Relaxed structures: FeB4

Films of FeB4 with (010) faces were cut to different thicknesses. Each has the bulk's composition, and bare surfaces. The in-plane lattice was held at the bulk's, and all atoms relaxed.

The (010) surface of FeB4 (Pnnm), 5.3 Å film, relaxed in PBE (GPAW) (doubtful):
10
Lattice="3.0051 0 0 0 4.5316 0 0 0 17.6222" pbc="T T F"
B 0 1.291 6.486
B 0 2.866 6.845
Fe 1.503 0.044 7.443
B 0 1.526 8.218
B 0 3.337 8.452
B 1.503 1.071 9.17
B 1.503 3.792 9.404
Fe 0 2.31 10.179
B 1.503 0.6 10.777
B 1.503 3.556 11.137

The (010) surface of FeB4 (Pnnm), 7.9 Å film, relaxed in PBE (GPAW) (doubtful):
15
Lattice="3.0051 0 0 0 4.5316 0 0 0 20.2643" pbc="T T F"
B 0 1.292 6.464
B 0 2.874 6.827
Fe 1.503 0.068 7.462
B 0 1.53 8.187
B 0 3.359 8.431
B 1.503 1.074 9.158
B 1.503 3.771 9.416
Fe 0 2.266 10.132
B 1.503 0.761 10.849
B 1.503 3.457 11.107
B 0 1.173 11.833
B 0 3.001 12.078
Fe 1.503 4.464 12.802
B 0 1.658 13.437
B 0 3.239 13.8

The (010) surface of FeB4 (Pnnm), 10.6 Å film, relaxed in PBE (GPAW) (doubtful):
20
Lattice="3.0051 0 0 0 4.5316 0 0 0 22.9064" pbc="T T F"
B 0 1.282 6.461
B 0 2.866 6.828
Fe 1.503 0.065 7.468
B 0 1.534 8.184
B 0 3.353 8.427
B 1.503 1.078 9.144
B 1.503 3.765 9.407
Fe 0 2.251 10.151
B 1.503 0.762 10.826
B 1.503 3.436 11.087
B 0 1.17 11.819
B 0 3.028 12.08
Fe 1.503 4.517 12.756
B 0 1.499 13.5
B 0 3.344 13.762
B 1.503 1.087 14.479
B 1.503 3.8 14.723
Fe 0 2.331 15.438
B 1.503 0.6 16.079
B 1.503 3.548 16.446
